Relaxed structures: LaAuAl3

In LaAuAl3, every Au atom was replaced by Cu, Ag or Hg. Each began in the structure of LaAuAl3, and the atoms and the lattice relaxed within its symmetry.

LaAuAl3 (I4mm), relaxed in AM05 (SIESTA):
{"group": "I4mm", "cell": {"a": 4.33, "c": 10.917}, "sites": [["Al", "2a", 0, 0, 0.6029], ["Al", "4b", 0, 0.5, 0.249], ["Au", "2a", 0, 0, 0.3745], ["La", "2a", 0, 0, 0.0086]]}

LaCuAl3 (I4mm), relaxed in AM05 (SIESTA):
{"group": "I4mm", "cell": {"a": 4.243, "c": 10.648}, "sites": [["Al", "2a", 0, 0, 0.599], ["Al", "4b", 0, 0.5, 0.2545], ["Cu", "2a", 0, 0, 0.3729], ["La", "2a", 0, 0, 0.0031]]}

LaAgAl3 (I4mm), relaxed in PBE (our DFT code):
{"group": "I4mm", "cell": {"a": 4.373, "c": 11.139}, "sites": [["Ag", "2a", 0, 0, 0.3748], ["Al", "2a", 0, 0, 0.6039], ["Al", "4b", 0, 0.5, 0.2478], ["La", "2a", 0, 0, 0.0096]]}

LaAgAl3 (I4mm), relaxed in AM05 (SIESTA):
{"group": "I4mm", "cell": {"a": 4.319, "c": 11.072}, "sites": [["Ag", "2a", 0, 0, 0.3763], ["Al", "2a", 0, 0, 0.604], ["Al", "4b", 0, 0.5, 0.2477], ["La", "2a", 0, 0, 0.0082]]}

LaHgAl3 (I4mm), relaxed in r2SCAN (our DFT code):
{"group": "I4mm", "cell": {"a": 4.421, "c": 11.161}, "sites": [["Al", "2a", 0, 0, 0.6115], ["Al", "4b", 0, 0.5, 0.2442], ["Hg", "2a", 0, 0, 0.381], ["La", "2a", 0, 0, 0.003]]}

LaHgAl3 (I4mm), relaxed in AM05 (SIESTA):
{"group": "I4mm", "cell": {"a": 4.371, "c": 11.11}, "sites": [["Al", "2a", 0, 0, 0.6106], ["Al", "4b", 0, 0.5, 0.2441], ["Hg", "2a", 0, 0, 0.3813], ["La", "2a", 0, 0, 0.0038]]}

LaCuAl3 (I4mm), held on the lattice of LaAuAl3, relaxed in PBE (our DFT code):
{"group": "I4mm", "cell": {"a": 4.383, "c": 10.974}, "sites": [["Al", "2a", 0, 0, 0.5985], ["Al", "4b", 0, 0.5, 0.255], ["Cu", "2a", 0, 0, 0.3708], ["La", "2a", 0, 0, 0.0046]]}

LaCuAl3 (I4mm), held on the lattice of LaAuAl3, relaxed in AM05 (SIESTA):
{"group": "I4mm", "cell": {"a": 4.33, "c": 10.915}, "sites": [["Al", "2a", 0, 0, 0.599], ["Al", "4b", 0, 0.5, 0.2547], ["Cu", "2a", 0, 0, 0.3726], ["La", "2a", 0, 0, 0.0029]]}
